Relaxed structures: Cu2SiO4

A uniaxial stress strained Cu2SiO4 along [001]. Positive strain is tensile. Indices refer to the conventional cell of the ordered crystal (I41/amd). The atoms and the rest of the lattice relaxed, so that the only stress is the imposed one.

Cu2SiO4 (I41/amd), spin-polarized, relaxed in PBEsol (Quantum ESPRESSO) (doubtful):
{"group": "I4_1/amd", "origin": 2, "cell": {"a": 5.396, "c": 10.15}, "sites": [["Cu", "8c", 0, 0, 0], ["O", "16h", 0, 0.0041, 0.715], ["Si", "4b", 0, 0.25, 0.375]]}

Cu2SiO4 (I41/amd), -1.5% uniaxial strain along [001], spin-polarized, relaxed in PBEsol (Quantum ESPRESSO) (doubtful):
{"group": "I4_1/amd", "origin": 2, "cell": {"a": 5.408, "c": 9.998}, "sites": [["Cu", "8c", 0, 0, 0], ["O", "16h", 0, 0.0037, 0.7164], ["Si", "4b", 0, 0.25, 0.375]]}

Cu2SiO4 (I41/amd), -0.75% uniaxial strain along [001], spin-polarized, relaxed in PBEsol (Quantum ESPRESSO) (doubtful):
{"group": "I4_1/amd", "origin": 2, "cell": {"a": 5.402, "c": 10.074}, "sites": [["Cu", "8c", 0, 0, 0], ["O", "16h", 0, 0.0039, 0.7157], ["Si", "4b", 0, 0.25, 0.375]]}

Cu2SiO4 (I41/amd), +0.75% uniaxial strain along [001], spin-polarized, relaxed in PBEsol (Quantum ESPRESSO) (doubtful):
{"group": "I4_1/amd", "origin": 2, "cell": {"a": 5.39, "c": 10.226}, "sites": [["Cu", "8c", 0, 0, 0], ["O", "16h", 0, 0.0043, 0.7144], ["Si", "4b", 0, 0.25, 0.375]]}

Cu2SiO4 (I41/amd), +1.5% uniaxial strain along [001], spin-polarized, relaxed in PBEsol (Quantum ESPRESSO) (doubtful):
{"group": "I4_1/amd", "origin": 2, "cell": {"a": 5.385, "c": 10.302}, "sites": [["Cu", "8c", 0, 0, 0], ["O", "16h", 0, 0.0045, 0.7137], ["Si", "4b", 0, 0.25, 0.375]]}

Cu2SiO4 (I41/amd), +1.5% uniaxial strain along [001], other dimensions held, spin-polarized, relaxed in PBEsol (Quantum ESPRESSO) (doubtful):
{"group": "I4_1/amd", "origin": 2, "cell": {"a": 5.396, "c": 10.302}, "sites": [["Cu", "8c", 0, 0, 0], ["O", "16h", 0, 0.0047, 0.7134], ["Si", "4b", 0, 0.25, 0.375]]}
